SrGeF (R-3m)

The starting structure is a calculated one from the Alexandria database (agm003608161).

r2SCAN: meta-GGA DFT (VASP), gave the structure
HSE06: hybrid DFT (VASP), at the r2SCAN geometry
PBEsol: plane-wave DFT (GPAW), relaxed for itself
PET-MAD-S 1.6: machine-learned potential, relaxed for itself

Computing times, on virtual CPUs of a shared Intel Xeon server
Method | k-points | One run
r2SCAN (VASP) | 7×7×7 | not given
r2SCAN (GPAW) | 7×7×7 | 5.3 min on 6 CPUs
PBEsol (GPAW) | 7×7×7 | 3.7 min on 2 CPUs
MS0 (VASP) | 7×7×7 | not given
HSE06 (VASP) | 4×4×4 | not given
PET-MAD-S 1.6 | n/a | under 1 s on 1 CPU
One run is the wall time to compute the 6-atom cell from scratch, at fixed geometry with those k-points, plus any analysis of its bands, orbitals and charges, which differs between methods.

The crystal is trigonal (R-3m). Its primitive cell in extended XYZ format, in Å:
6
Lattice="4.0873 0 0 -2.0437 -3.5397 0 0 2.3598 -8.6602" pbc="T T T"
F 2.044 -1.18 -3.521
F 0 0 -5.139
Ge 2.044 1.18 -8.155
Ge 0 -2.36 -0.505
Sr 2.044 -1.18 -6.021
Sr 0 0 -2.639

Sr has 4 F at 2.50 to 2.52 Å.

Property | Method and value
Band gap (eV) | r2SCAN gives 0.70, HSE06 gives 1.11, PBEsol gives 0.55
Formation energy (eV/atom) | r2SCAN gives −2.383, PBEsol gives −2.195, PET-MAD-S 1.6 gives −2.387
Volume per atom (Å³) | r2SCAN gives 20.88, PBEsol gives 20.51, PET-MAD-S 1.6 gives 20.77
Bulk modulus (GPa) | PBEsol gives 60, PET-MAD-S 1.6 gives 60
Harmonic-mean electron mass (m_e) | r2SCAN gives 0.091, PBEsol gives 0.076
Harmonic-mean hole mass (m_e) | r2SCAN gives 0.87, PBEsol gives 0.97
Shear modulus (GPa) | PBEsol gives 36, PET-MAD-S 1.6 gives 37
Debye temperature from elasticity (K) | PBEsol gives 330, PET-MAD-S 1.6 gives 332
Highest TO phonon at Γ (cm⁻¹) | PBEsol gives 273, PET-MAD-S 1.6 gives 285

In r2SCAN the gap is direct; the conduction edge is mainly Ge s.

At 0 K, PBEsol finds no imaginary vibration at the zone centre.